HfGe2SiO8 (Immm)

HfGe2SiO8 was derived from SnGe2SiO8 (Imm2; itself made from SnO2 by substitution) by replacing Sn by Hf.

How was it computed?
The geometry is from PBE (GPAW, 800 eV cutoff) under symmetry constraints. Single-point runs followed with the hybrid HSE06@PBE (GPAW). Values from the machine-learned potential PET-MAD-S 1.6 follow a separate relaxation.

Computing times, on virtual CPUs of a shared server
Method | k-points | One run
PBE (GPAW) | 8×8×8 | 3.9 min on 6 CPUs
HSE06@PBE (GPAW) | 4×4×4 | 4.1 min on 6 CPUs
PET-MAD-S 1.6 | n/a | under 1 s on 1 CPU
One run is the wall time to compute the 12-atom cell from scratch, at fixed geometry with those k-points, plus any analysis of its bands, orbitals and charges, which differs between methods.

A machine-learned potential finds that this structure, once disturbed, distorts and gains at least 10 meV per atom.

Where are the atoms?
The crystal is orthorhombic (Immm). Its primitive cell in POSCAR format:
HfGe2SiO8
1.0
-2.9628 3.274 3.1625
2.9628 -3.274 3.1625
2.9628 3.274 -3.1625
O Si Ge Hf
8 1 2 1
Direct
0.9423 0.2235 0.2812
0.4375 0.75 0.6875
0.9423 0.6611 0.7188
0.0625 0.75 0.3125
0.44 0.25 0.19
0.06 0.25 0.81
0.5577 0.2765 0.7188
0.5577 0.8389 0.2812
0.75 0.25 0.5
0.25 0.5053 0.2553
0.25 0.9947 0.7447
0.75 0.75 0

What does the calculation predict?
Property | Method and value
Band gap (eV) | PBE gives 2.01, HSE06@PBE gives 3.77
Formation energy (eV/atom) | PBE gives −2.193
Volume per atom (Å³) | PBE gives 10.23, PET-MAD-S 1.6 gives 9.79
Bulk modulus (GPa) | PET-MAD-S 1.6 gives 234

In PBE the gap is direct; the valence edge is mainly O p; the conduction edge is mainly Ge s and O s.

What is known of its stability?
At 0 K, PET-MAD-S 1.6 finds it unstable, with imaginary vibration at the zone centre (down to 180i cm⁻¹).